Relaxed structures: MoSi2

Biaxial strain was applied to MoSi2 in the (10-10) plane. Positive strain is tensile. The atoms and the rest of the lattice relaxed, so that the only stress is the imposed one.

MoSi2 (P6222), relaxed in BEEF-vdW (VASP):
{"group": "P6_222", "cell": {"a": 4.608, "c": 6.6}, "sites": [["Mo", "3c", 0, 0.5, "2/3"], ["Si", "6i", 0.1637, 0.3274, 0]]}

MoSi2 (P6222), -0.8% biaxial strain in the (10-10) plane, relaxed in HSE06 (VASP):
{"group": "C222", "cell": {"a": 4.535, "b": 7.949, "c": 6.496}, "sites": [["Mo", "2b", 0, 0.5, 0], ["Mo", "4k", 0.25, 0.25, 0.3332], ["Si", "4g", 0, 0.1634, 0], ["Si", "8l", 0.2456, 0.0819, 0.6666]]}

MoSi2 (P6222), -0.8% biaxial strain in the (10-10) plane, relaxed in PBEsol (VASP):
{"group": "C222", "cell": {"a": 4.54, "b": 7.959, "c": 6.518}, "sites": [["Mo", "2b", 0, 0.5, 0], ["Mo", "4k", 0.25, 0.25, 0.3334], ["Si", "4g", 0, 0.1639, 0], ["Si", "8l", 0.2462, 0.0821, 0.6666]]}

MoSi2 (P6222), -0.8% biaxial strain in the (10-10) plane, relaxed in r2SCAN (VASP):
{"group": "C222", "cell": {"a": 4.55, "b": 7.975, "c": 6.527}, "sites": [["Mo", "2b", 0, 0.5, 0], ["Mo", "4k", 0.25, 0.25, 0.3333], ["Si", "4g", 0, 0.1635, 0], ["Si", "8l", 0.2457, 0.0819, 0.6666]]}

MoSi2 (P6222), -0.8% biaxial strain in the (10-10) plane, relaxed in BEEF-vdW (VASP):
{"group": "C222", "cell": {"a": 4.572, "b": 8.013, "c": 6.546}, "sites": [["Mo", "2b", 0, 0.5, 0], ["Mo", "4k", 0.25, 0.25, 0.3333], ["Si", "4g", 0, 0.1634, 0], ["Si", "8l", 0.2455, 0.0818, 0.6666]]}

MoSi2 (P6222), +0.8% biaxial strain in the (10-10) plane, relaxed in HSE06 (VASP):
{"group": "C222", "cell": {"a": 4.608, "b": 7.89, "c": 6.6}, "sites": [["Mo", "2b", 0, 0.5, 0], ["Mo", "4k", 0.25, 0.25, 0.3334], ["Si", "4g", 0, 0.164, 0], ["Si", "8l", 0.2456, 0.0818, 0.6667]]}

MoSi2 (P6222), +0.8% biaxial strain in the (10-10) plane, relaxed in PBEsol (VASP):
{"group": "C222", "cell": {"a": 4.613, "b": 7.897, "c": 6.623}, "sites": [["Mo", "2c", 0, 0.5, 0.5], ["Mo", "4k", 0.25, 0.25, 0.8333], ["Si", "4h", 0, 0.1644, 0.5], ["Si", "8l", 0.2463, 0.0821, 0.1667]]}

MoSi2 (P6222), +0.8% biaxial strain in the (10-10) plane, relaxed in r2SCAN (VASP):
{"group": "C222", "cell": {"a": 4.623, "b": 7.916, "c": 6.632}, "sites": [["Mo", "2c", 0, 0.5, 0.5], ["Mo", "4k", 0.25, 0.25, 0.8334], ["Si", "4h", 0, 0.1641, 0.5], ["Si", "8l", 0.2457, 0.0819, 0.1667]]}

MoSi2 (P6222), +0.8% biaxial strain in the (10-10) plane, relaxed in BEEF-vdW (VASP):
{"group": "C222", "cell": {"a": 4.645, "b": 7.953, "c": 6.651}, "sites": [["Mo", "2c", 0, 0.5, 0.5], ["Mo", "4k", 0.25, 0.25, 0.8334], ["Si", "4h", 0, 0.1639, 0.5], ["Si", "8l", 0.2455, 0.0819, 0.1667]]}

MoSi2 (P6222), +1.6% biaxial strain in the (10-10) plane, relaxed in HSE06 (VASP):
{"group": "C222", "cell": {"a": 4.644, "b": 7.863, "c": 6.653}, "sites": [["Mo", "2c", 0, 0.5, 0.5], ["Mo", "4k", 0.25, 0.25, 0.8335], ["Si", "4h", 0, 0.1643, 0.5], ["Si", "8l", 0.2456, 0.0818, 0.1667]]}

MoSi2 (P6222), +1.6% biaxial strain in the (10-10) plane, relaxed in PBEsol (VASP):
{"group": "C222", "cell": {"a": 4.65, "b": 7.87, "c": 6.675}, "sites": [["Mo", "2b", 0, 0.5, 0], ["Mo", "4k", 0.25, 0.25, 0.3334], ["Si", "4g", 0, 0.1646, 0], ["Si", "8l", 0.2463, 0.0821, 0.6667]]}

MoSi2 (P6222), +1.6% biaxial strain in the (10-10) plane, relaxed in r2SCAN (VASP):
{"group": "C222", "cell": {"a": 4.66, "b": 7.889, "c": 6.685}, "sites": [["Mo", "2c", 0, 0.5, 0.5], ["Mo", "4k", 0.25, 0.25, 0.8334], ["Si", "4h", 0, 0.1643, 0.5], ["Si", "8l", 0.2457, 0.0819, 0.1667]]}

MoSi2 (P6222), +1.6% biaxial strain in the (10-10) plane, relaxed in BEEF-vdW (VASP):
{"group": "C222", "cell": {"a": 4.682, "b": 7.927, "c": 6.704}, "sites": [["Mo", "2c", 0, 0.5, 0.5], ["Mo", "4k", 0.25, 0.25, 0.8334], ["Si", "4h", 0, 0.1642, 0.5], ["Si", "8l", 0.2455, 0.0819, 0.1667]]}

MoSi2 (P6222), +1.6% biaxial strain in the (10-10) plane, relaxed in LDA (GPAW):
{"group": "C222", "cell": {"a": 4.627, "b": 7.831, "c": 6.638}, "sites": [["Mo", "2c", 0, 0.5, 0.5], ["Mo", "4k", 0.25, 0.25, 0.8333], ["Si", "4h", 0, 0.1647, 0.5], ["Si", "8l", 0.2465, 0.0821, 0.1667]]}

MoSi2 (P6222), +1.6% biaxial strain in the (10-10) plane, other dimensions held, relaxed in HSE06 (VASP):
{"group": "C222", "cell": {"a": 4.644, "b": 7.918, "c": 6.653}, "sites": [["Mo", "2c", 0, 0.5, 0.5], ["Mo", "4k", 0.25, 0.25, 0.8335], ["Si", "4h", 0, 0.1642, 0.5], ["Si", "8l", 0.2456, 0.0818, 0.1667]]}

MoSi2 (P6222), +1.6% biaxial strain in the (10-10) plane, other dimensions held, relaxed in PBEsol (VASP):
{"group": "C222", "cell": {"a": 4.65, "b": 7.927, "c": 6.675}, "sites": [["Mo", "2b", 0, 0.5, 0], ["Mo", "4k", 0.25, 0.25, 0.3334], ["Si", "4g", 0, 0.1646, 0], ["Si", "8l", 0.2463, 0.0821, 0.6667]]}

MoSi2 (P6222), +1.6% biaxial strain in the (10-10) plane, other dimensions held, relaxed in r2SCAN (VASP):
{"group": "C222", "cell": {"a": 4.66, "b": 7.944, "c": 6.685}, "sites": [["Mo", "2c", 0, 0.5, 0.5], ["Mo", "4k", 0.25, 0.25, 0.8334], ["Si", "4h", 0, 0.1642, 0.5], ["Si", "8l", 0.2458, 0.0819, 0.1667]]}

MoSi2 (P6222), +1.6% biaxial strain in the (10-10) plane, other dimensions held, relaxed in BEEF-vdW (VASP):
{"group": "C222", "cell": {"a": 4.682, "b": 7.982, "c": 6.704}, "sites": [["Mo", "2c", 0, 0.5, 0.5], ["Mo", "4k", 0.25, 0.25, 0.8334], ["Si", "4h", 0, 0.1641, 0.5], ["Si", "8l", 0.2456, 0.0819, 0.1667]]}
